Relaxed structures: AuAg2

In AuAg2, every Ag atom was replaced by Cu, Pd or In. Each began in the structure of AuAg2, and the atoms and the lattice relaxed within its symmetry.

AuAg2 (P-3m1), relaxed in PBEsol:
{"group": "P-3m1", "cell": {"a": 2.877, "c": 7.007}, "sites": [["Ag", "2d", "1/3", "2/3", 0.6648], ["Au", "1a", 0, 0, 0]]}

AuCu2 (P-3m1), relaxed in PBEsol:
{"group": "P-3m1", "cell": {"a": 2.738, "c": 6.285}, "sites": [["Au", "1a", 0, 0, 0], ["Cu", "2d", "1/3", "2/3", 0.6511]]}

AuPd2 (P-3m1), relaxed in PBEsol:
{"group": "P-3m1", "cell": {"a": 2.792, "c": 6.83}, "sites": [["Au", "1a", 0, 0, 0], ["Pd", "2d", "1/3", "2/3", 0.6621]]}

AuIn2 (P-3m1), relaxed in PBEsol:
{"group": "P-3m1", "cell": {"a": 3.489, "c": 6.391}, "sites": [["Au", "1a", 0, 0, 0], ["In", "2d", "1/3", "2/3", 0.6918]]}

AuPd2 (P-3m1), held on the lattice of AuAg2, relaxed in PBEsol:
{"group": "P-3m1", "cell": {"a": 2.877, "c": 7.007}, "sites": [["Au", "1a", 0, 0, 0], ["Pd", "2d", "1/3", "2/3", 0.6618]]}
